Relaxed structures: Nb2CO2

Biaxial strain was applied to a sheet of Nb2CO2 in its plane. Positive strain is tensile. Only the atoms relaxed in the strained cells.

A sheet of Nb2CO2, relaxed in PBEsol (VASP):
5
Lattice="3.1038 0 0 -1.5519 2.688 0 0 0 17.6647" pbc="T T F"
O 1.552 0.896 6.524
Nb 0 1.792 7.584
C 0 0 8.832
Nb 1.552 0.896 10.081
O 0 1.792 11.14

A sheet of Nb2CO2, -2% biaxial strain in its plane, relaxed in PBEsol (VASP):
5
Lattice="3.0418 0 0 -1.5209 2.6343 0 0 0 17.6647" pbc="T T F"
O 1.521 0.878 6.479
Nb 0 1.756 7.57
C 0 0 8.832
Nb 1.521 0.878 10.095
O 0 1.756 11.185

A sheet of Nb2CO2, -1% biaxial strain in its plane, relaxed in PBEsol (VASP):
5
Lattice="3.0728 0 0 -1.5364 2.6611 0 0 0 17.6647" pbc="T T F"
O 1.536 0.887 6.502
Nb 0 1.774 7.577
C 0 0 8.832
Nb 1.536 0.887 10.088
O 0 1.774 11.163

A sheet of Nb2CO2, +1% biaxial strain in its plane, relaxed in PBEsol (VASP):
5
Lattice="3.1349 0 0 -1.5675 2.7149 0 0 0 17.6647" pbc="T T F"
O 1.567 0.905 6.546
Nb 0 1.81 7.59
C 0 0 8.832
Nb 1.567 0.905 10.075
O 0 1.81 11.119

A sheet of Nb2CO2, +2% biaxial strain in its plane, relaxed in PBEsol (VASP):
5
Lattice="3.1659 0 0 -1.583 2.7418 0 0 0 17.6647" pbc="T T F"
O 1.583 0.914 6.567
Nb 0 1.828 7.596
C 0 0 8.832
Nb 1.583 0.914 10.069
O 0 1.828 11.097
